Relaxed structures: Mg2CdZn3Te6

Biaxial strain was applied to Mg2CdZn3Te6 in the (0001) plane. Positive strain is tensile. Indices refer to the conventional cell of the ordered crystal (P3m1). The atoms and the rest of the lattice relaxed, so that the only stress is the imposed one.

Mg2CdZn3Te6 (P3m1), relaxed in r2SCAN (our DFT code):
{"group": "P3m1", "cell": {"a": 4.445, "c": 21.974}, "sites": [["Cd", "1a", 0, 0, 0.2401], ["Mg", "1b", "1/3", "2/3", 0.4176], ["Mg", "1c", "2/3", "1/3", 0.5912], ["Te", "1a", 0, 0, 0.1117], ["Te", "1a", 0, 0, 0.6373], ["Te", "1b", "1/3", "2/3", 0.2907], ["Te", "1b", "1/3", "2/3", 0.7955], ["Te", "1c", "2/3", "1/3", 0.4642], ["Te", "1c", "2/3", "1/3", 0.9536], ["Zn", "1a", 0, 0, 0.7579], ["Zn", "1b", "1/3", "2/3", 0.916], ["Zn", "1c", "2/3", "1/3", 0.0742]]}

Mg2CdZn3Te6 (P3m1), relaxed in PBEsol (our DFT code):
{"group": "P3m1", "cell": {"a": 4.41, "c": 21.844}, "sites": [["Cd", "1a", 0, 0, 0.2392], ["Mg", "1b", "1/3", "2/3", 0.4165], ["Mg", "1c", "2/3", "1/3", 0.5914], ["Te", "1a", 0, 0, 0.1113], ["Te", "1a", 0, 0, 0.6385], ["Te", "1b", "1/3", "2/3", 0.2893], ["Te", "1b", "1/3", "2/3", 0.7961], ["Te", "1c", "2/3", "1/3", 0.4641], ["Te", "1c", "2/3", "1/3", 0.9538], ["Zn", "1a", 0, 0, 0.7589], ["Zn", "1b", "1/3", "2/3", 0.9165], ["Zn", "1c", "2/3", "1/3", 0.0742]]}

Mg2CdZn3Te6 (P3m1), relaxed in r2SCAN+D4 (our DFT code):
{"group": "P3m1", "cell": {"a": 4.425, "c": 21.893}, "sites": [["Cd", "1a", 0, 0, 0.2398], ["Mg", "1b", "1/3", "2/3", 0.4175], ["Mg", "1c", "2/3", "1/3", 0.5912], ["Te", "1a", 0, 0, 0.1115], ["Te", "1a", 0, 0, 0.6374], ["Te", "1b", "1/3", "2/3", 0.2908], ["Te", "1b", "1/3", "2/3", 0.7956], ["Te", "1c", "2/3", "1/3", 0.4642], ["Te", "1c", "2/3", "1/3", 0.9535], ["Zn", "1a", 0, 0, 0.7581], ["Zn", "1b", "1/3", "2/3", 0.9161], ["Zn", "1c", "2/3", "1/3", 0.0741]]}

Mg2CdZn3Te6 (P3m1), relaxed in LDA (SIESTA):
{"group": "P3m1", "cell": {"a": 4.397, "c": 21.715}, "sites": [["Cd", "1a", 0, 0, 0.2397], ["Mg", "1b", "1/3", "2/3", 0.4161], ["Mg", "1c", "2/3", "1/3", 0.591], ["Te", "1a", 0, 0, 0.112], ["Te", "1a", 0, 0, 0.6377], ["Te", "1b", "1/3", "2/3", 0.2888], ["Te", "1b", "1/3", "2/3", 0.796], ["Te", "1c", "2/3", "1/3", 0.4635], ["Te", "1c", "2/3", "1/3", 0.9542], ["Zn", "1a", 0, 0, 0.7586], ["Zn", "1b", "1/3", "2/3", 0.917], ["Zn", "1c", "2/3", "1/3", 0.0754]]}

Mg2CdZn3Te6 (P3m1), +0.8% biaxial strain in the (0001) plane, relaxed in r2SCAN (our DFT code):
{"group": "P3m1", "cell": {"a": 4.48, "c": 21.857}, "sites": [["Cd", "1a", 0, 0, 0.2408], ["Mg", "1b", "1/3", "2/3", 0.418], ["Mg", "1c", "2/3", "1/3", 0.5915], ["Te", "1a", 0, 0, 0.1116], ["Te", "1a", 0, 0, 0.6366], ["Te", "1b", "1/3", "2/3", 0.2904], ["Te", "1b", "1/3", "2/3", 0.7951], ["Te", "1c", "2/3", "1/3", 0.4637], ["Te", "1c", "2/3", "1/3", 0.9533], ["Zn", "1a", 0, 0, 0.758], ["Zn", "1b", "1/3", "2/3", 0.9163], ["Zn", "1c", "2/3", "1/3", 0.0746]]}

Mg2CdZn3Te6 (P3m1), +0.8% biaxial strain in the (0001) plane, relaxed in PBEsol (our DFT code):
{"group": "P3m1", "cell": {"a": 4.445, "c": 21.721}, "sites": [["Cd", "1a", 0, 0, 0.2399], ["Mg", "1b", "1/3", "2/3", 0.417], ["Mg", "1c", "2/3", "1/3", 0.5917], ["Te", "1a", 0, 0, 0.1112], ["Te", "1a", 0, 0, 0.6379], ["Te", "1b", "1/3", "2/3", 0.289], ["Te", "1b", "1/3", "2/3", 0.7957], ["Te", "1c", "2/3", "1/3", 0.4636], ["Te", "1c", "2/3", "1/3", 0.9535], ["Zn", "1a", 0, 0, 0.7591], ["Zn", "1b", "1/3", "2/3", 0.9168], ["Zn", "1c", "2/3", "1/3", 0.0747]]}

Mg2CdZn3Te6 (P3m1), +0.8% biaxial strain in the (0001) plane, relaxed in LDA (SIESTA):
{"group": "P3m1", "cell": {"a": 4.432, "c": 21.578}, "sites": [["Cd", "1a", 0, 0, 0.2403], ["Mg", "1b", "1/3", "2/3", 0.4166], ["Mg", "1c", "2/3", "1/3", 0.5914], ["Te", "1a", 0, 0, 0.1117], ["Te", "1a", 0, 0, 0.6371], ["Te", "1b", "1/3", "2/3", 0.2884], ["Te", "1b", "1/3", "2/3", 0.7955], ["Te", "1c", "2/3", "1/3", 0.463], ["Te", "1c", "2/3", "1/3", 0.9538], ["Zn", "1a", 0, 0, 0.7588], ["Zn", "1b", "1/3", "2/3", 0.9174], ["Zn", "1c", "2/3", "1/3", 0.0759]]}

Mg2CdZn3Te6 (P3m1), +1.6% biaxial strain in the (0001) plane, relaxed in r2SCAN (our DFT code):
{"group": "P3m1", "cell": {"a": 4.516, "c": 21.743}, "sites": [["Cd", "1a", 0, 0, 0.2415], ["Mg", "1b", "1/3", "2/3", 0.4184], ["Mg", "1c", "2/3", "1/3", 0.5917], ["Te", "1a", 0, 0, 0.1115], ["Te", "1a", 0, 0, 0.636], ["Te", "1b", "1/3", "2/3", 0.2901], ["Te", "1b", "1/3", "2/3", 0.7947], ["Te", "1c", "2/3", "1/3", 0.4632], ["Te", "1c", "2/3", "1/3", 0.9531], ["Zn", "1a", 0, 0, 0.7581], ["Zn", "1b", "1/3", "2/3", 0.9166], ["Zn", "1c", "2/3", "1/3", 0.0751]]}

Mg2CdZn3Te6 (P3m1), +1.6% biaxial strain in the (0001) plane, relaxed in PBEsol (our DFT code):
{"group": "P3m1", "cell": {"a": 4.48, "c": 21.599}, "sites": [["Cd", "1a", 0, 0, 0.2407], ["Mg", "1b", "1/3", "2/3", 0.4174], ["Mg", "1c", "2/3", "1/3", 0.5919], ["Te", "1a", 0, 0, 0.1111], ["Te", "1a", 0, 0, 0.6372], ["Te", "1b", "1/3", "2/3", 0.2887], ["Te", "1b", "1/3", "2/3", 0.7953], ["Te", "1c", "2/3", "1/3", 0.4631], ["Te", "1c", "2/3", "1/3", 0.9532], ["Zn", "1a", 0, 0, 0.7591], ["Zn", "1b", "1/3", "2/3", 0.9172], ["Zn", "1c", "2/3", "1/3", 0.0752]]}

Mg2CdZn3Te6 (P3m1), +1.6% biaxial strain in the (0001) plane, relaxed in LDA (SIESTA):
{"group": "P3m1", "cell": {"a": 4.467, "c": 21.442}, "sites": [["Cd", "1a", 0, 0, 0.241], ["Mg", "1b", "1/3", "2/3", 0.4171], ["Mg", "1c", "2/3", "1/3", 0.5917], ["Te", "1a", 0, 0, 0.1114], ["Te", "1a", 0, 0, 0.6364], ["Te", "1b", "1/3", "2/3", 0.288], ["Te", "1b", "1/3", "2/3", 0.7951], ["Te", "1c", "2/3", "1/3", 0.4625], ["Te", "1c", "2/3", "1/3", 0.9535], ["Zn", "1a", 0, 0, 0.7591], ["Zn", "1b", "1/3", "2/3", 0.9178], ["Zn", "1c", "2/3", "1/3", 0.0765]]}

Mg2CdZn3Te6 (P3m1), +2.4% biaxial strain in the (0001) plane, relaxed in r2SCAN (our DFT code):
{"group": "P3m1", "cell": {"a": 4.552, "c": 21.63}, "sites": [["Cd", "1a", 0, 0, 0.2422], ["Mg", "1b", "1/3", "2/3", 0.4188], ["Mg", "1c", "2/3", "1/3", 0.592], ["Te", "1a", 0, 0, 0.1114], ["Te", "1a", 0, 0, 0.6353], ["Te", "1b", "1/3", "2/3", 0.2898], ["Te", "1b", "1/3", "2/3", 0.7943], ["Te", "1c", "2/3", "1/3", 0.4627], ["Te", "1c", "2/3", "1/3", 0.9528], ["Zn", "1a", 0, 0, 0.7581], ["Zn", "1b", "1/3", "2/3", 0.9169], ["Zn", "1c", "2/3", "1/3", 0.0755]]}

Mg2CdZn3Te6 (P3m1), +2.4% biaxial strain in the (0001) plane, relaxed in PBEsol (our DFT code):
{"group": "P3m1", "cell": {"a": 4.515, "c": 21.478}, "sites": [["Cd", "1a", 0, 0, 0.2414], ["Mg", "1b", "1/3", "2/3", 0.4179], ["Mg", "1c", "2/3", "1/3", 0.5922], ["Te", "1a", 0, 0, 0.111], ["Te", "1a", 0, 0, 0.6364], ["Te", "1b", "1/3", "2/3", 0.2884], ["Te", "1b", "1/3", "2/3", 0.7948], ["Te", "1c", "2/3", "1/3", 0.4626], ["Te", "1c", "2/3", "1/3", 0.953], ["Zn", "1a", 0, 0, 0.7592], ["Zn", "1b", "1/3", "2/3", 0.9175], ["Zn", "1c", "2/3", "1/3", 0.0757]]}

Mg2CdZn3Te6 (P3m1), +2.4% biaxial strain in the (0001) plane, relaxed in r2SCAN+D4 (our DFT code):
{"group": "P3m1", "cell": {"a": 4.532, "c": 21.542}, "sites": [["Cd", "1a", 0, 0, 0.242], ["Mg", "1b", "1/3", "2/3", 0.4188], ["Mg", "1c", "2/3", "1/3", 0.592], ["Te", "1a", 0, 0, 0.1112], ["Te", "1a", 0, 0, 0.6354], ["Te", "1b", "1/3", "2/3", 0.2898], ["Te", "1b", "1/3", "2/3", 0.7943], ["Te", "1c", "2/3", "1/3", 0.4627], ["Te", "1c", "2/3", "1/3", 0.9528], ["Zn", "1a", 0, 0, 0.7584], ["Zn", "1b", "1/3", "2/3", 0.917], ["Zn", "1c", "2/3", "1/3", 0.0756]]}

Mg2CdZn3Te6 (P3m1), +2.4% biaxial strain in the (0001) plane, relaxed in LDA (SIESTA):
{"group": "P3m1", "cell": {"a": 4.503, "c": 21.306}, "sites": [["Cd", "1a", 0, 0, 0.2418], ["Mg", "1b", "1/3", "2/3", 0.4175], ["Mg", "1c", "2/3", "1/3", 0.5921], ["Te", "1a", 0, 0, 0.1113], ["Te", "1a", 0, 0, 0.6357], ["Te", "1b", "1/3", "2/3", 0.2877], ["Te", "1b", "1/3", "2/3", 0.7946], ["Te", "1c", "2/3", "1/3", 0.4619], ["Te", "1c", "2/3", "1/3", 0.9532], ["Zn", "1a", 0, 0, 0.7592], ["Zn", "1b", "1/3", "2/3", 0.9182], ["Zn", "1c", "2/3", "1/3", 0.077]]}

Mg2CdZn3Te6 (P3m1), +2.4% biaxial strain in the (0001) plane, other dimensions held, relaxed in r2SCAN (our DFT code):
{"group": "P3m1", "cell": {"a": 4.552, "c": 21.975}, "sites": [["Cd", "1a", 0, 0, 0.2415], ["Mg", "1b", "1/3", "2/3", 0.4183], ["Mg", "1c", "2/3", "1/3", 0.5917], ["Te", "1a", 0, 0, 0.1117], ["Te", "1a", 0, 0, 0.6361], ["Te", "1b", "1/3", "2/3", 0.29], ["Te", "1b", "1/3", "2/3", 0.7948], ["Te", "1c", "2/3", "1/3", 0.4633], ["Te", "1c", "2/3", "1/3", 0.9533], ["Zn", "1a", 0, 0, 0.7579], ["Zn", "1b", "1/3", "2/3", 0.9164], ["Zn", "1c", "2/3", "1/3", 0.0749]]}

Mg2CdZn3Te6 (P3m1), +2.4% biaxial strain in the (0001) plane, other dimensions held, relaxed in PBEsol (our DFT code):
{"group": "P3m1", "cell": {"a": 4.515, "c": 21.844}, "sites": [["Cd", "1a", 0, 0, 0.2406], ["Mg", "1b", "1/3", "2/3", 0.4172], ["Mg", "1c", "2/3", "1/3", 0.5919], ["Te", "1a", 0, 0, 0.1114], ["Te", "1a", 0, 0, 0.6374], ["Te", "1b", "1/3", "2/3", 0.2886], ["Te", "1b", "1/3", "2/3", 0.7955], ["Te", "1c", "2/3", "1/3", 0.4632], ["Te", "1c", "2/3", "1/3", 0.9534], ["Zn", "1a", 0, 0, 0.7589], ["Zn", "1b", "1/3", "2/3", 0.9169], ["Zn", "1c", "2/3", "1/3", 0.075]]}

Mg2CdZn3Te6 (P3m1), +2.4% biaxial strain in the (0001) plane, other dimensions held, relaxed in LDA (SIESTA):
{"group": "P3m1", "cell": {"a": 4.503, "c": 21.715}, "sites": [["Cd", "1a", 0, 0, 0.2409], ["Mg", "1b", "1/3", "2/3", 0.4167], ["Mg", "1c", "2/3", "1/3", 0.5916], ["Te", "1a", 0, 0, 0.1118], ["Te", "1a", 0, 0, 0.6367], ["Te", "1b", "1/3", "2/3", 0.2878], ["Te", "1b", "1/3", "2/3", 0.7953], ["Te", "1c", "2/3", "1/3", 0.4625], ["Te", "1c", "2/3", "1/3", 0.9538], ["Zn", "1a", 0, 0, 0.7588], ["Zn", "1b", "1/3", "2/3", 0.9176], ["Zn", "1c", "2/3", "1/3", 0.0763]]}
